Relaxed structures: Mo4S3Se2Te3

One point defect at a time was put into Mo4S3Se2Te3: Mo vacancy (next to 4 S and 2 Te); S-on-Te antisite (site 3 of 3); O interstitial. The perfect cell has 24 atoms. Its lattice was held, and the atoms relaxed.

A neutral Mo vacancy (next to 4 S and 2 Te) in Mo4S3Se2Te3 (Pm), 24-atom cell, relaxed in r2SCAN+rVV10:
23
Lattice="-5.7498 3.3447 0.1319 5.7498 3.3447 -0.1319 0.3048 -3.3447 -13.5436" pbc="T T T"
Se 2.235 0.005 -11.948
Se -0.64 -1.672 -11.796
Se -3.515 -0.005 -11.816
Se -0.639 1.672 -11.792
Mo 3.19 1.672 -10.285
Mo 0.392 -0.001 -10.204
Mo -2.561 1.672 -10.151
Mo 0.392 3.346 -10.204
S 2.31 0.002 -8.779
S -3.44 -0.002 -8.648
Te 5.172 1.672 -8.42
Te -0.568 1.672 -8.286
Te -3.443 1.672 -5.375
Te 2.71 1.672 -5.189
S -0.182 -0.016 -4.764
S -0.182 3.361 -4.764
Mo -0.914 5.017 -3.361
Mo 1.751 3.452 -3.305
Mo -3.999 3.237 -3.174
Te -2.341 1.672 -1.8
S 0.128 -0.194 -1.697
S 0.128 3.539 -1.697
Te 2.863 1.672 -1.587

A neutral Mo vacancy (next to 4 S and 2 Te) in Mo4S3Se2Te3 (Pm), 24-atom cell, relaxed in rVV10:
23
Lattice="-5.832 3.3944 0.1492 5.832 3.3944 -0.1492 0.3497 -3.3944 -13.5492" pbc="T T T"
Se 2.301 0.005 -11.984
Se -0.612 -1.697 -11.819
Se -3.531 -0.005 -11.835
Se -0.61 1.697 -11.814
Mo 3.276 1.697 -10.293
Mo 0.438 -0.001 -10.2
Mo 0.438 3.396 -10.2
Mo -2.557 1.697 -10.14
S 2.389 0.003 -8.767
S -3.443 -0.003 -8.618
Te 5.291 1.697 -8.394
Te -0.529 1.697 -8.244
Te -3.431 1.697 -5.407
Te 2.737 1.697 -5.241
S -0.212 0.002 -4.778
S -0.212 3.392 -4.778
Mo -0.925 5.092 -3.377
Mo 1.767 3.509 -3.326
Mo -4.065 3.28 -3.177
Te -2.379 1.697 -1.763
S 0.139 -0.21 -1.676
S 0.139 3.605 -1.676
Te 2.903 1.697 -1.586

A neutral S-on-Te antisite (site 3 of 3) in Mo4S3Se2Te3 (Pm), 24-atom cell, relaxed in r2SCAN+rVV10:
24
Lattice="-5.7498 3.3447 0.1319 5.7498 3.3447 -0.1319 0.3048 -3.3447 -13.5436" pbc="T T T"
Se 2.233 -0.006 -11.858
Se -0.641 1.672 -11.793
Se -0.63 -1.672 -11.714
Se -3.517 0.006 -11.726
Mo 3.192 1.672 -10.207
Mo 0.373 0.039 -10.134
Mo -2.517 1.672 -10.08
Mo 0.373 3.306 -10.134
S 2.31 0 -8.699
S -3.439 0 -8.567
S -0.573 1.672 -8.616
Te 5.195 1.672 -8.36
Te 2.787 1.672 -5.298
Te -2.951 1.672 -5.169
S -0.098 0.005 -4.907
S -0.098 3.34 -4.907
Mo -0.925 1.672 -3.356
Mo 1.779 3.348 -3.426
Mo -0.925 5.017 -3.365
Mo -3.971 3.342 -3.294
S -0.027 -0.003 -1.848
S -0.027 3.347 -1.848
Te 2.875 1.672 -1.612
Te -2.874 1.672 -1.472

A neutral S-on-Te antisite (site 3 of 3) in Mo4S3Se2Te3 (Pm), 24-atom cell, relaxed in rVV10:
24
Lattice="-5.832 3.3944 0.1492 5.832 3.3944 -0.1492 0.3497 -3.3944 -13.5492" pbc="T T T"
Se 2.295 -0.006 -11.893
Se -0.616 1.697 -11.819
Se -0.605 -1.697 -11.736
Se -3.537 0.006 -11.744
Mo 3.274 1.697 -10.214
Mo 0.414 0.041 -10.129
Mo -2.517 1.697 -10.069
Mo 0.414 3.354 -10.129
S 2.385 0 -8.685
S -0.542 1.697 -8.59
S -3.447 0 -8.536
Te 5.312 1.697 -8.336
Te 2.825 1.697 -5.346
Te -2.992 1.697 -5.2
S -0.1 0.006 -4.933
S -0.1 3.388 -4.933
Mo -0.931 1.697 -3.357
Mo 1.807 3.398 -3.438
Mo -0.931 5.092 -3.369
Mo -4.025 3.391 -3.289
S -0.019 -0.003 -1.832
S -0.019 3.398 -1.832
Te 2.925 1.697 -1.597
Te -2.906 1.697 -1.437

A neutral O interstitial in Mo4S3Se2Te3 (Pm), 24-atom cell, relaxed in r2SCAN+rVV10:
25
Lattice="-5.7498 3.3447 0.1319 5.7498 3.3447 -0.1319 0.3048 -3.3447 -13.5436" pbc="T T T"
Se 2.218 -0.073 -11.989
Se -3.532 -0.073 -11.861
Se -0.661 -1.75 -11.842
Se -0.659 1.597 -11.849
Mo 0.374 -0.075 -10.257
Mo 3.172 1.599 -10.325
Mo 0.375 3.27 -10.259
Mo -2.576 1.599 -10.198
S 2.29 -0.075 -8.825
S 2.291 3.273 -8.825
Te 5.17 1.595 -8.473
Te -0.58 1.6 -8.346
Te 2.736 1.646 -5.432
Te -2.975 1.638 -5.282
S -0.124 -0.018 -5.026
S -0.165 3.293 -4.873
Mo 1.776 3.343 -3.519
Mo -0.986 5.052 -3.466
Mo -0.986 1.566 -3.414
Mo -3.995 3.298 -3.384
S -0.06 -0.065 -1.955
Te 2.821 1.636 -1.704
S 0.208 3.839 -1.731
Te -2.913 1.631 -1.557
O -0.505 2.462 -1.479

A neutral O interstitial in Mo4S3Se2Te3 (Pm), 24-atom cell, relaxed in rVV10:
25
Lattice="-5.832 3.3944 0.1492 5.832 3.3944 -0.1492 0.3497 -3.3944 -13.5492" pbc="T T T"
Se 2.291 -0.075 -12.026
Se -0.628 -1.777 -11.869
Se -3.541 -0.075 -11.883
Se -0.626 1.62 -11.876
Mo 0.425 -0.077 -10.256
Mo 3.264 1.622 -10.335
Mo 0.426 3.317 -10.259
Mo -2.567 1.622 -10.191
S 2.373 -0.077 -8.816
S 2.374 3.321 -8.817
Te 5.295 1.617 -8.453
Te -0.537 1.623 -8.309
Te 2.766 1.674 -5.478
Te -3.029 1.663 -5.315
S -0.133 -0.021 -5.052
S -0.179 3.342 -4.893
Mo 1.794 3.397 -3.529
Mo -1.004 5.13 -3.466
Mo -1.004 1.582 -3.419
Mo -4.055 3.348 -3.379
S -0.058 -0.065 -1.939
Te 2.859 1.664 -1.687
S 0.21 3.901 -1.707
Te -2.949 1.66 -1.522
O -0.514 2.492 -1.462
